Relaxed structures: Au3Cu13

In Au3Cu13, one Au atom in 6 (next to 2 Au and 10 Cu) was replaced by Pd or Ag. All runs used one cell of 32 atoms, in which the atoms and the lattice relaxed.

Au3Cu13 (Amm2), relaxed in SOGGA (VASP):
{"group": "Amm2", "cell": {"a": 7.235, "b": 7.366, "c": 7.426}, "sites": [["Au", "2b", 0.5, 0, 0.997], ["Au", "4c", 0.2414, 0, 0.2673], ["Cu", "2a", 0, 0, 0.0023], ["Cu", "2a", 0, 0, 0.5226], ["Cu", "2b", 0.5, 0, 0.5183], ["Cu", "4c", 0.2458, 0, 0.7549], ["Cu", "4d", 0, 0.2386, 0.7623], ["Cu", "4e", 0.5, 0.2472, 0.7554], ["Cu", "8f", 0.2433, 0.2482, 0.5128]]}

Au3Cu13 (Amm2), relaxed in HSE06 (our DFT code):
{"group": "Amm2", "cell": {"a": 7.367, "b": 7.523, "c": 7.585}, "sites": [["Au", "2b", 0.5, 0, 0.9968], ["Au", "4c", 0.2415, 0, 0.2673], ["Cu", "2a", 0, 0, 0.0028], ["Cu", "2a", 0, 0, 0.5222], ["Cu", "2b", 0.5, 0, 0.5178], ["Cu", "4c", 0.2459, 0, 0.7551], ["Cu", "4d", 0, 0.2391, 0.7622], ["Cu", "4e", 0.5, 0.2476, 0.7558], ["Cu", "8f", 0.2439, 0.2483, 0.5126]]}

Pd substituting for Au (next to 2 Au and 10 Cu) in Au3Cu13 (Amm2), 1 in 6, relaxed in r2SCAN (our DFT code):
{"group": "Imm2", "cell": {"a": 7.422, "b": 14.54, "c": 7.472}, "sites": [["Au", "2a", 0, 0, 0.9952], ["Au", "4d", 0, 0.1294, 0.2679], ["Au", "4d", 0, 0.3717, 0.2663], ["Cu", "2a", 0, 0, 0.5187], ["Cu", "2b", 0, 0.5, 0.5208], ["Cu", "4c", 0.2443, 0.5, 0.7575], ["Cu", "4c", 0.2472, 0, 0.7521], ["Cu", "4d", 0, 0.1272, 0.7535], ["Cu", "4d", 0, 0.2502, 0.0012], ["Cu", "4d", 0, 0.2502, 0.5235], ["Cu", "4d", 0, 0.3735, 0.7572], ["Cu", "8e", 0.2378, 0.2497, 0.7623], ["Cu", "8e", 0.2472, 0.3716, 0.5136], ["Cu", "8e", 0.2499, 0.3724, 0.0119], ["Pd", "2b", 0, 0.5, 0.9977]]}

Pd substituting for Au (next to 2 Au and 10 Cu) in Au3Cu13 (Amm2), 1 in 6, relaxed in PBEsol (our DFT code):
{"group": "Imm2", "cell": {"a": 7.381, "b": 14.479, "c": 7.428}, "sites": [["Au", "2a", 0, 0, 0.9962], ["Au", "4d", 0, 0.1292, 0.2676], ["Au", "4d", 0, 0.3717, 0.2659], ["Cu", "2a", 0, 0, 0.5182], ["Cu", "2b", 0, 0.5, 0.5199], ["Cu", "4c", 0.2447, 0.5, 0.7579], ["Cu", "4c", 0.2476, 0, 0.753], ["Cu", "4d", 0, 0.1271, 0.7539], ["Cu", "4d", 0, 0.2501, 0.0016], ["Cu", "4d", 0, 0.2502, 0.5228], ["Cu", "4d", 0, 0.3736, 0.7574], ["Cu", "8e", 0.2384, 0.2497, 0.7621], ["Cu", "8e", 0.2473, 0.3718, 0.5133], ["Cu", "8e", 0.2499, 0.3726, 0.0118], ["Pd", "2b", 0, 0.5, 0.9986]]}

Pd substituting for Au (next to 2 Au and 10 Cu) in Au3Cu13 (Amm2), 1 in 6, relaxed in SOGGA (VASP):
{"group": "Imm2", "cell": {"a": 7.354, "b": 14.446, "c": 7.399}, "sites": [["Au", "2a", 0, 0, 0.0032], ["Au", "4d", 0, 0.1291, 0.7327], ["Au", "4d", 0, 0.3718, 0.7344], ["Cu", "2a", 0, 0, 0.4821], ["Cu", "2b", 0, 0.5, 0.4806], ["Cu", "4c", 0.245, 0.5, 0.2417], ["Cu", "4c", 0.2479, 0, 0.2464], ["Cu", "4d", 0, 0.127, 0.2458], ["Cu", "4d", 0, 0.25, 0.9979], ["Cu", "4d", 0, 0.2502, 0.4778], ["Cu", "4d", 0, 0.3737, 0.2425], ["Cu", "8e", 0.2389, 0.2498, 0.238], ["Cu", "8e", 0.2475, 0.372, 0.487], ["Cu", "8e", 0.2498, 0.3727, 0.9883], ["Pd", "2b", 0, 0.5, 0.0009]]}

Pd substituting for Au (next to 2 Au and 10 Cu) in Au3Cu13 (Amm2), 1 in 6, relaxed in HSE06 (our DFT code):
{"group": "Imm2", "cell": {"a": 7.513, "b": 14.716, "c": 7.549}, "sites": [["Au", "2a", 0, 0, 0.9964], ["Au", "4d", 0, 0.129, 0.2674], ["Au", "4d", 0, 0.3717, 0.2657], ["Cu", "2a", 0, 0, 0.5176], ["Cu", "2b", 0, 0.5, 0.5193], ["Cu", "4c", 0.2454, 0.5, 0.7585], ["Cu", "4c", 0.2486, 0, 0.7538], ["Cu", "4d", 0, 0.1269, 0.7543], ["Cu", "4d", 0, 0.25, 0.0025], ["Cu", "4d", 0, 0.25, 0.5219], ["Cu", "4d", 0, 0.3736, 0.7577], ["Cu", "8e", 0.2395, 0.2498, 0.762], ["Cu", "8e", 0.2476, 0.3723, 0.513], ["Cu", "8e", 0.2495, 0.373, 0.0115], ["Pd", "2b", 0, 0.5, 0.9988]]}

Ag substituting for Au (next to 2 Au and 10 Cu) in Au3Cu13 (Amm2), 1 in 6, relaxed in r2SCAN (our DFT code):
{"group": "Imm2", "cell": {"a": 7.428, "b": 14.545, "c": 7.504}, "sites": [["Ag", "2b", 0, 0.5, 0.0027], ["Au", "2a", 0, 0, 0.004], ["Au", "4d", 0, 0.1295, 0.7324], ["Au", "4d", 0, 0.3714, 0.7331], ["Cu", "2a", 0, 0, 0.4811], ["Cu", "2b", 0, 0.5, 0.4795], ["Cu", "4c", 0.2456, 0, 0.2457], ["Cu", "4c", 0.2459, 0.5, 0.2447], ["Cu", "4d", 0, 0.1274, 0.2455], ["Cu", "4d", 0, 0.2502, 0.4765], ["Cu", "4d", 0, 0.2508, 0.9989], ["Cu", "4d", 0, 0.3729, 0.2457], ["Cu", "8e", 0.2376, 0.2499, 0.2375], ["Cu", "8e", 0.2476, 0.1287, 0.4871], ["Cu", "8e", 0.2478, 0.3712, 0.4869]]}

Ag substituting for Au (next to 2 Au and 10 Cu) in Au3Cu13 (Amm2), 1 in 6, relaxed in PBEsol (our DFT code):
{"group": "Imm2", "cell": {"a": 7.391, "b": 14.483, "c": 7.457}, "sites": [["Ag", "2b", 0, 0.5, 0.0018], ["Au", "2a", 0, 0, 0.0031], ["Au", "4d", 0, 0.1294, 0.7327], ["Au", "4d", 0, 0.3713, 0.7335], ["Cu", "2a", 0, 0, 0.4816], ["Cu", "2b", 0, 0.5, 0.4804], ["Cu", "4c", 0.2461, 0, 0.245], ["Cu", "4c", 0.2462, 0.5, 0.2441], ["Cu", "4d", 0, 0.1272, 0.2452], ["Cu", "4d", 0, 0.2501, 0.4771], ["Cu", "4d", 0, 0.2506, 0.9985], ["Cu", "4d", 0, 0.3731, 0.2452], ["Cu", "8e", 0.2382, 0.2499, 0.2377], ["Cu", "8e", 0.2478, 0.1284, 0.4873], ["Cu", "8e", 0.2479, 0.3715, 0.4871]]}

Ag substituting for Au (next to 2 Au and 10 Cu) in Au3Cu13 (Amm2), 1 in 6, relaxed in SOGGA (VASP):
{"group": "Imm2", "cell": {"a": 7.362, "b": 14.449, "c": 7.425}, "sites": [["Ag", "2b", 0, 0.5, 0.9986], ["Au", "2a", 0, 0, 0.9974], ["Au", "4d", 0, 0.1293, 0.2671], ["Au", "4d", 0, 0.3714, 0.2662], ["Cu", "2a", 0, 0, 0.5181], ["Cu", "2b", 0, 0.5, 0.5191], ["Cu", "4c", 0.2465, 0.5, 0.7563], ["Cu", "4c", 0.2465, 0, 0.7554], ["Cu", "4d", 0, 0.1271, 0.755], ["Cu", "4d", 0, 0.2501, 0.5223], ["Cu", "4d", 0, 0.2505, 0.002], ["Cu", "4d", 0, 0.3731, 0.755], ["Cu", "8e", 0.2388, 0.2499, 0.7622], ["Cu", "8e", 0.248, 0.3716, 0.5127], ["Cu", "8e", 0.248, 0.1283, 0.5125]]}

Ag substituting for Au (next to 2 Au and 10 Cu) in Au3Cu13 (Amm2), 1 in 6, relaxed in HSE06 (our DFT code):
{"group": "Imm2", "cell": {"a": 7.515, "b": 14.727, "c": 7.591}, "sites": [["Ag", "2b", 0, 0.5, 0.9985], ["Au", "2a", 0, 0, 0.9972], ["Au", "4d", 0, 0.1292, 0.267], ["Au", "4d", 0, 0.3713, 0.2664], ["Cu", "2a", 0, 0, 0.5177], ["Cu", "2b", 0, 0.5, 0.5186], ["Cu", "4c", 0.2468, 0, 0.7562], ["Cu", "4c", 0.2473, 0.5, 0.7559], ["Cu", "4d", 0, 0.1271, 0.7555], ["Cu", "4d", 0, 0.2501, 0.5218], ["Cu", "4d", 0, 0.2507, 0.0027], ["Cu", "4d", 0, 0.373, 0.7545], ["Cu", "8e", 0.2393, 0.25, 0.7622], ["Cu", "8e", 0.2477, 0.1283, 0.5127], ["Cu", "8e", 0.2482, 0.3719, 0.5125]]}
